ZrTiMoCo (P4mm)

This crystal was built from HfTiMoCo (P4mm) by replacing Hf by Zr.

Method
PBEsol: plane-wave DFT (VASP), gave the structure
PET-OMat-S: machine-learned potential, relaxed for itself
r2SCAN: meta-GGA DFT (GPAW), at the PBEsol geometry

Computing times, on virtual CPUs of a shared Intel Xeon server
Method | k-points | One run
PBEsol (VASP) | 11×11×6 | not given
r2SCAN (GPAW) | 11×11×6 | 2.9 min on 8 CPUs
TASK (VASP) | 11×11×6 | not given
PET-OMat-S | n/a | under 1 s on 1 CPU
PBEsol+DMFT (w2dynamics) | 18×18×8 | not given
One run is the wall time to compute the 4-atom cell from scratch, at fixed geometry with those k-points, plus any analysis of its bands, orbitals and charges, which differs between methods. DMFT's k-points and times are for primitive cells, which can have fewer atoms, and one run covers its bands and all the iterations of its loop.

The anisotropy is the energy with the spins across an axis, as a mean over such directions, less that with them along it. Here that axis is the crystal's main axis of symmetry. It is the spin-orbit part alone, with no dipolar or shape energy, for a perfectly ordered crystal at 0 K, from the magnetic force theorem on a finer k-mesh than the one listed (in the first method, 21×21×10). In tests on 17 metals, PBEsol gave the measured sign for 16, but came within a factor of two for only 10. The spins were started parallel, and another order may lie lower.

Properties
Property | Method and value
Formation energy (eV/atom) | PBEsol gives −0.180, PET-OMat-S gives −0.169
Spin moment per atom (μB) | PBEsol gives 0.09, r2SCAN gives 0.14
Volume per atom (Å³) | PBEsol gives 15.40, PET-OMat-S gives 15.96
Magnetocrystalline anisotropy (positive for an easy axis), in meV/atom | PBEsol gives 0.007

It has no band gap in PBEsol, and the states at the Fermi level are mainly Co d and Mo d. RPA@PBEsol in the program VASP has no result, as its orbitals don't keep the cell's spin state. Dynamical mean-field theory (PBEsol+DMFT in w2dynamics; U = 7.3 eV and J = 0.88 eV on Co d; U = 3.2 eV and J = 0.53 eV on Mo d; U = 3.7 eV and J = 0.57 eV on Ti d) describes the paramagnet at 600 K. Such results depend on U and J. The paramagnet is a Fermi liquid. It has a mass enhancement of 1.3 and no large unscreened d moment.

Stability
At 0 K, PBEsol finds no imaginary vibration at the zone centre.

Structure
The crystal is tetragonal (P4mm). Its primitive cell in POSCAR format:
ZrTiMoCo
1.0
3.1415 0 0
0 3.1415 0
0 0 6.2434
Ti Co Mo Zr
1 1 1 1
Direct
0 0 0.4831
0.5 0.5 0.2499
0.5 0.5 0.7215
0 0 0.9996